Magnetic moments of BeMn2GeO4 (C2221)

The starting structure is that of Li2BeSiO4 (C2221), with Li replaced by Mn, and Si replaced by Ge.

VASP relaxed the atoms and the lattice in PBE+U, with PBE PAW potentials (Be, O, Mn_pv, Ge_d), a 520 eV cutoff, Gaussian smearing of 0.05 eV, U = 3.9 eV on Mn d and 4×4×4 k-points along the computed cell's own vectors. r2SCAN was run once at that geometry, with no U, from the same starting spins. The spins are collinear and spin–orbit coupling is left out, so no moment has an orbital part. An atom's moment is the part within a sphere round it, so the atoms' moments needn't add up to the cell's. In a test, such moments on V to Ni lay typically 0.2 to 0.4 μB from measured ordered moments. In a test, a search of spin orders like the one below ended with antiparallel spins for three in four known antiferromagnets, and with parallel ones for seven in eight ferromagnets.

Computing times, on virtual CPUs of a shared Intel Xeon server
Method | k-points | Work | Runs | Total CPU time
PBE+U (VASP) | 4×4×4 | 1 cell of 16 atoms, relaxed | 22 | 3.7 h
r2SCAN (VASP) | 4×4×4 | 1 cell of 16 atoms, fixed geometry | 1 | 30 min
A total includes any relaxation, mostly from another method's geometry, and further runs for band edges, spin states, other properties or references, whose cells and meshes can differ.

A machine-learned potential finds that the relaxed structure, once disturbed, distorts and gains about 36 meV per atom or more. The PBE+U formation energy is against the pure elements, each relaxed by the same method but with no U on Mn. It includes the fitted corrections of Wang et al. (2021) that the Materials Project uses: −0.687 eV for each O and −1.668 eV for each Mn. In a test on known compounds, such values lay typically 0.05 eV per atom from measured enthalpies, and over 0.18 in one case of ten. It doesn't show whether the crystal is stable against other compounds.

Net spin moment of the 16-atom cell: PBE+U gives 0.00 μB, r2SCAN gives 0.00 μB
Formation energy: PBE+U gives −1.958 eV/atom
Volume: PBE+U gives 13.10 Å³ per atom

In PBE+U the state given has antiparallel spins that cancel, and a gap at the computed k-points. Its spins started with sizes of 5 μB on Mn. The crystal was first relaxed from a start with parallel spins, and two other patterns of signs were then tried at that geometry. The lower lay 71 meV per atom of Mn below the first state, so it was relaxed in its turn and is the one given. The first had parallel spins, with a net moment of 20.00 μB for this cell. An order that wasn't tried may lie lower. The relaxation kept the symmetry of the atoms and their starting spins. Any distortions of under 0.02 Å were then averaged out.

The crystal is orthorhombic (C2221). Its 16-atom cell in POSCAR format:
BeMn2GeO4
1.0
3.4023 -4.6375 0
3.4023 4.6375 0
0 0 6.6406
Be O Mn Ge
2 8 4 2
Direct
0.6488 0.6488 0.5
0.3512 0.3512 0
0.6326 0.3562 0.5336
0.6438 0.3674 0.9664
0.3208 0.1725 0.2105
0.6792 0.8275 0.7105
0.8275 0.6792 0.2895
0.3674 0.6438 0.0336
0.1725 0.3208 0.7895
0.3562 0.6326 0.4664
0.7485 0.7485 0
0.7935 0.2065 0.75
0.2515 0.2515 0.5
0.2065 0.7935 0.25
0.2858 0.7142 0.75
0.7142 0.2858 0.25

Spin moments in μB, in the same order of atoms:
PBE+U: −0.01 −0.01 0.02 0.02 −0.02 −0.02 −0.02 0.02 −0.02 0.02 4.49 −4.51 4.49 −4.51 0.00 0.00
r2SCAN: −0.01 −0.01 0.02 0.02 −0.03 −0.03 −0.03 0.02 −0.03 0.02 4.33 −4.37 4.33 −4.37 0.01 0.01